Relaxed structures: NbC

Hydrostatic pressure was applied to NbC. The atoms and the lattice relaxed at each pressure.

NbC (Fm-3m), at 1.5 GPa, relaxed in RPBE (VASP):
{"group": "Fm-3m", "cell": {"a": 4.493}, "sites": [["C", "4b", 0, 0, 0.5], ["Nb", "4a", 0, 0, 0]]}

NbC (Fm-3m), at 1.5 GPa, relaxed in r2SCAN (our DFT code):
{"group": "Fm-3m", "cell": {"a": 4.475}, "sites": [["C", "4b", 0, 0, 0.5], ["Nb", "4a", 0, 0, 0]]}

NbC (Fm-3m), at 3 GPa, relaxed in RPBE (VASP):
{"group": "Fm-3m", "cell": {"a": 4.486}, "sites": [["C", "4b", 0, 0, 0.5], ["Nb", "4a", 0, 0, 0]]}

NbC (Fm-3m), at 3 GPa, relaxed in r2SCAN (our DFT code):
{"group": "Fm-3m", "cell": {"a": 4.468}, "sites": [["C", "4b", 0, 0, 0.5], ["Nb", "4a", 0, 0, 0]]}

NbC (Fm-3m), at 6 GPa, relaxed in RPBE (VASP):
{"group": "Fm-3m", "cell": {"a": 4.471}, "sites": [["C", "4b", 0, 0, 0.5], ["Nb", "4a", 0, 0, 0]]}

NbC (Fm-3m), at 6 GPa, relaxed in r2SCAN (our DFT code):
{"group": "Fm-3m", "cell": {"a": 4.454}, "sites": [["C", "4b", 0, 0, 0.5], ["Nb", "4a", 0, 0, 0]]}
